Trigonal BaCd2O3 from first principles

This crystal was built from SrCd2O3 (P-3m1) by replacing Sr by Ba.

Method
The geometry is from r2SCAN (VASP, 520 eV cutoff) under symmetry constraints. Single-point runs followed with the hybrid HSE06 (Quantum ESPRESSO).

Computing times, on virtual CPUs of a shared Intel Xeon server
Method | k-points | One run
r2SCAN (VASP) | 9×9×3 | not given
SCAN (GPAW) | 9×9×3 | 3.2 min on 2 CPUs
HSE06 (Quantum ESPRESSO) | 5×5×2 | not given
N12-SX (VASP) | 5×5×2 | not given
One run is the wall time to compute the 6-atom cell from scratch, at fixed geometry with those k-points, plus any analysis of its bands, orbitals and charges, which differs between methods.

The HSE06 k-mesh misses a band edge, which was reached by a step of 0.14 eV along the r2SCAN bands. A mobility here is the drift mobility that phonons alone allow, with no impurities, defects or alloy disorder; a Hall mobility can be 0.6 to 2 times that. It is from the Boltzmann equation at the r2SCAN geometry, with bands fitted to a separate HSE06 run and spin–orbit coupling added. The phonons and couplings are PBEsol's, as the program for them takes no meta-GGA. The phonons are adjusted to match the speeds of sound and zone-centre vibrations of r2SCAN (VASP), and PBEsol's permittivity is lowered by a rule tuned to measured ones. In tests with r2SCAN the mobility was 0.7 to 1.2 times the highest measured one for the purest crystals (Si, Ge, GaAs and InP). Across 33 crystals this ratio was typically 1.3, as it was with PBEsol, and between 0.8 and 5 in four cases out of five. A change of under about 10% can be numerical.

Structure
The crystal is trigonal (P-3m1). Its primitive cell in JSON:
{"lattice_angstrom": [[3.5522, 0.0, 0.0], [-1.7761, 3.0763, 0.0], [0.0, 0.0, 8.4496]], "species": ["O", "O", "O", "Ba", "Cd", "Cd"], "fractional": [[0.0, 0.0, 0.5], [0.3333, 0.6667, 0.8028], [0.6667, 0.3333, 0.1972], [0.0, 0.0, 0.0], [0.3333, 0.6667, 0.3493], [0.6667, 0.3333, 0.6507]]}

Properties
Band gap (eV): r2SCAN gives 1.35, HSE06 gives 1.95
Formation energy (eV/atom): r2SCAN gives −1.697
Volume per atom (Å³): r2SCAN gives 15.39
Electron mobility at 300 K (mean over directions), in cm²/(V s): r2SCAN gives 204

In r2SCAN the gap is indirect; the valence edge is mainly O p; the conduction edge is mainly Cd s, O s and O p. Local-orbital PBEsol+D3 in the program PySCF disagrees on the band gap, giving 0.67 eV. All-electron PBEsol+SOC in the program FLEUR disagrees on the band gap, giving 0.78 eV.

Stability
At 0 K, r2SCAN finds no imaginary vibration at the zone centre.